Relaxed structures: Ge5SSe3Te

Films of Ge5SSe3Te with (11-20) faces were cut to different thicknesses. Each has the bulk's composition, and bare surfaces. The in-plane lattice was held at the bulk's, and all atoms relaxed.

The (11-20) surface of Ge5SSe3Te (R3m), 4.0 Å film, relaxed in HSE06:
20
Lattice="17.6442 0.201 0 -0.961 6.7721 0 0 0 14.9781" pbc="T T F"
Te 15.276 5.638 6.429
Ge 6.642 2.089 6.543
Ge -0.474 3.43 6.635
Ge 9.622 5.107 6.631
Ge 2.596 6.154 6.6
Ge 13.809 1.082 6.756
Se 1.801 1.214 6.794
Se 11.993 2.853 6.776
Se 4.908 3.894 6.802
S 7.943 6.691 7.127
S 8.423 3.305 7.851
Se 5.388 0.508 8.176
Ge 13.328 4.468 8.222
Se 1.32 4.6 8.184
Se 11.512 6.239 8.202
Ge 0.006 0.044 8.344
Ge 10.102 1.721 8.348
Ge 3.076 2.768 8.378
Ge 6.161 5.475 8.435
Te 15.757 2.252 8.549

The (11-20) surface of Ge5SSe3Te (R3m), 4.0 Å film, relaxed in PBEsol:
20
Lattice="16.6402 0.0629 0 -0.9592 6.7592 0 0 0 14.9781" pbc="T T F"
Te 14.285 5.49 6.313
Se 1.638 1.261 6.612
Ge 6.31 2.016 6.598
Se 11.216 2.765 6.643
Se 4.542 3.902 6.682
Ge 9.123 4.97 6.655
Ge 2.455 6.084 6.686
Ge 13.062 0.898 6.815
Ge -0.419 3.401 6.766
S 7.393 6.671 7.009
S 7.873 3.291 7.969
Ge 0.061 0.022 8.212
Ge 12.582 4.278 8.163
Se 5.021 0.523 8.296
Ge 9.603 1.59 8.323
Ge 2.935 2.704 8.292
Se 10.736 6.144 8.335
Se 1.159 4.641 8.366
Ge 5.83 5.396 8.38
Te 14.765 2.11 8.665

The (11-20) surface of Ge5SSe3Te (R3m), 4.0 Å film, relaxed in r2SCAN:
20
Lattice="17.9563 0.247 0 -0.9603 6.767 0 0 0 14.9781" pbc="T T F"
Te 15.592 5.699 6.433
Ge 6.739 2.088 6.54
Ge 17.464 3.685 6.614
Ge 9.777 5.14 6.637
Ge 2.637 6.16 6.592
Ge 14.049 1.146 6.762
Se 1.853 1.203 6.828
Se 12.237 2.888 6.808
Se 5.02 3.878 6.818
S 8.11 6.691 7.171
S 8.59 3.308 7.807
Se 5.5 0.495 8.16
Ge 13.569 4.529 8.216
Se 1.373 4.586 8.15
Se 11.757 6.271 8.17
Ge 10.257 1.757 8.341
Ge 17.945 0.301 8.364
Ge 3.118 2.776 8.386
Ge 6.259 5.471 8.438
Te 16.072 2.315 8.545

The (11-20) surface of Ge5SSe3Te (R3m), 5.9 Å film, relaxed in HSE06:
30
Lattice="17.6442 0.201 0 -0.961 6.7721 0 0 0 16.9562" pbc="T T F"
Te 15.371 5.593 6.403
Ge 13.583 1.016 6.604
Se 1.956 1.297 6.59
Se 12.168 2.838 6.588
Ge 17.088 3.737 6.63
Se 5.054 4.042 6.573
Ge 6.663 2.358 6.718
Ge 9.537 5.087 6.689
Ge 2.521 6.312 6.692
S 8.151 6.78 6.695
Se 5.176 0.626 8.478
Ge 10.235 1.258 8.478
Te 15.523 2.069 8.478
Ge 3.18 2.584 8.478
S 8.159 3.408 8.478
Ge 13.465 4.087 8.478
Se 1.077 4.628 8.478
Ge 6.233 5.321 8.478
Se 11.264 6.109 8.478
Ge -0.868 6.644 8.478
Ge 6.663 2.358 10.239
Ge 17.088 3.737 10.327
Ge 9.537 5.087 10.267
Ge 2.521 6.312 10.264
S 8.151 6.78 10.261
Ge 13.583 1.016 10.352
Se 1.956 1.297 10.366
Se 12.168 2.838 10.368
Se 5.054 4.042 10.383
Te 15.371 5.593 10.553

The (11-20) surface of Ge5SSe3Te (R3m), 5.9 Å film, relaxed in PBEsol:
30
Lattice="16.6402 0.0629 0 -0.9592 6.7592 0 0 0 16.9562" pbc="T T F"
Te 14.342 5.414 6.425
Ge 12.783 0.863 6.584
Se 1.753 1.217 6.621
Se 11.273 2.657 6.621
Ge 16.106 3.569 6.604
Se 4.646 3.925 6.589
Ge 6.324 2.295 6.697
Ge 8.959 4.965 6.672
Ge 2.38 6.245 6.699
S 7.479 6.614 6.731
Se 5.035 0.67 8.478
Ge 9.703 1.35 8.478
Te 14.67 1.966 8.478
Ge 3.103 2.664 8.478
S 7.843 3.445 8.478
Ge 12.693 4.067 8.478
Se 1.087 4.632 8.478
Ge 5.988 5.401 8.478
Se 10.665 6.077 8.478
Ge -0.779 6.699 8.478
S 7.479 6.614 10.226
Se 1.753 1.217 10.335
Ge 6.324 2.295 10.259
Se 11.273 2.657 10.335
Ge 8.959 4.965 10.284
Ge 2.38 6.245 10.257
Ge 12.783 0.863 10.373
Ge 16.106 3.569 10.352
Se 4.646 3.925 10.367
Te 14.342 5.414 10.531

The (11-20) surface of Ge5SSe3Te (R3m), 5.9 Å film, relaxed in r2SCAN:
30
Lattice="17.9563 0.247 0 -0.9603 6.767 0 0 0 16.9562" pbc="T T F"
Te 15.697 5.634 6.385
Ge 13.849 1.071 6.606
Se 2.019 1.284 6.583
Se 12.453 2.902 6.571
Ge 17.393 3.755 6.621
Se 5.211 4.034 6.582
Ge 6.792 2.318 6.721
Ge 9.797 5.182 6.673
Ge 2.559 6.272 6.684
S 8.416 6.856 6.681
Se 5.193 0.517 8.478
Ge 10.314 1.433 8.478
Te 15.786 2.119 8.478
Ge 3.097 2.621 8.478
S 8.282 3.239 8.478
Ge 13.637 4.194 8.478
Se 1.06 4.559 8.478
Ge 6.205 5.387 8.478
Se 11.521 6.121 8.478
Ge 16.969 6.925 8.478
Ge 6.792 2.318 10.235
Ge 17.393 3.755 10.335
Ge 9.797 5.182 10.283
Ge 2.559 6.272 10.272
S 8.416 6.856 10.275
Ge 13.849 1.071 10.351
Se 2.019 1.284 10.373
Se 12.453 2.902 10.385
Se 5.211 4.034 10.374
Te 15.697 5.634 10.571

The (11-20) surface of Ge5SSe3Te (R3m), 7.9 Å film, relaxed in HSE06:
40
Lattice="17.6442 0.201 0 -0.961 6.7721 0 0 0 18.9342" pbc="T T F"
Te 15.234 5.556 6.276
Ge 6.675 2.192 6.481
Ge -0.454 3.461 6.541
Ge 13.713 1.006 6.598
Se 1.872 1.279 6.587
Se 11.939 2.772 6.576
Ge 9.608 5.1 6.569
Ge 2.59 6.217 6.551
Se 4.966 4.001 6.666
S 7.995 6.744 6.91
S 8.42 3.344 7.866
Se 5.383 0.581 8.135
Ge 13.32 4.351 8.091
Ge 10.146 1.661 8.215
Ge 3.095 2.761 8.231
Se 1.275 4.631 8.174
Se 11.543 6.224 8.186
Ge 16.655 6.953 8.17
Ge 6.19 5.487 8.327
Te 15.705 2.185 8.365
Ge 6.67 2.101 10.607
Te 15.225 5.571 10.569
Se 12.023 2.838 10.748
Ge 9.665 5.047 10.719
Ge 2.614 6.147 10.703
Ge 13.801 0.964 10.844
Se 1.756 1.244 10.76
Ge 17.136 3.567 10.764
Se 4.902 3.967 10.799
S 7.94 6.73 11.068
S 8.476 3.358 12.025
Se 5.446 0.615 12.268
Ge 13.232 4.392 12.336
Se 1.392 4.665 12.347
Ge 0.027 0.074 12.393
Ge 10.089 1.714 12.365
Ge 3.071 2.831 12.384
Se 11.459 6.158 12.359
Ge 6.194 5.578 12.453
Te 15.714 2.17 12.658

The (11-20) surface of Ge5SSe3Te (R3m), 7.9 Å film, relaxed in PBEsol:
40
Lattice="16.6402 0.0629 0 -0.9592 6.7592 0 0 0 18.9342" pbc="T T F"
Te 14.268 5.424 6.234
Se 1.687 1.299 6.513
Se 11.157 2.649 6.519
Se 4.596 4.006 6.594
Ge 12.927 0.81 6.69
Ge 6.357 2.171 6.688
Ge -0.405 3.46 6.67
Ge 9.06 4.914 6.734
Ge 2.441 6.17 6.691
S 7.421 6.68 6.796
Ge 0.073 0.006 8.11
Ge 12.566 4.153 8.082
Ge 2.994 2.75 8.22
S 7.878 3.337 8.25
Se 5.026 0.611 8.335
Ge 9.634 1.46 8.263
Ge 5.906 5.452 8.308
Se 1.133 4.666 8.381
Se 10.735 6.096 8.397
Te 14.717 2.045 8.465
Se 11.214 2.716 10.538
Te 14.238 5.424 10.469
Se 1.613 1.286 10.553
Ge 6.385 2.073 10.626
Se 4.546 3.99 10.6
Ge 9.154 4.839 10.671
Ge 2.515 6.13 10.714
S 7.398 6.716 10.684
Ge -0.407 3.385 10.825
Ge 13.046 0.773 10.852
S 7.901 3.3 12.139
Ge 9.539 1.534 12.2
Ge 2.92 2.791 12.243
Ge 12.447 4.189 12.244
Ge 5.878 5.551 12.246
Ge 0.075 0.08 12.264
Se 5.075 0.626 12.34
Se 1.208 4.679 12.421
Se 10.678 6.029 12.415
Te 14.747 2.045 12.701

The (11-20) surface of Ge5SSe3Te (R3m), 7.9 Å film, relaxed in r2SCAN:
40
Lattice="17.9563 0.247 0 -0.9603 6.767 0 0 0 18.9342" pbc="T T F"
Te 15.539 5.597 6.283
Ge 6.788 2.199 6.475
Ge -0.46 3.461 6.523
Ge 2.647 6.221 6.542
Ge 13.945 1.067 6.599
Se 1.945 1.276 6.623
Se 12.175 2.808 6.615
Ge 9.772 5.139 6.586
Se 5.093 3.995 6.703
S 8.183 6.757 6.976
S 8.58 3.351 7.835
Se 5.498 0.581 8.121
Ge 13.553 4.401 8.097
Se 1.322 4.624 8.145
Ge 10.295 1.705 8.239
Se 11.799 6.264 8.167
Ge 16.918 6.977 8.199
Ge 3.118 2.762 8.252
Te 16.017 2.24 8.359
Ge 6.272 5.484 8.366
Ge 6.752 2.1 10.569
Te 15.537 5.623 10.575
Ge 17.399 3.594 10.735
Ge 9.815 5.088 10.695
Ge 2.638 6.146 10.683
Ge 14.033 1.018 10.838
Se 1.802 1.24 10.789
Se 12.279 2.881 10.767
Se 5.018 3.964 10.813
S 8.1 6.734 11.099
S 8.663 3.373 11.959
Se 5.573 0.612 12.231
Ge 10.252 1.755 12.348
Ge 13.465 4.45 12.335
Se 1.464 4.659 12.312
Se 11.695 6.192 12.319
Ge 0.02 0.077 12.411
Ge 3.127 2.838 12.393
Ge 6.308 5.582 12.459
Te 16.019 2.213 12.651
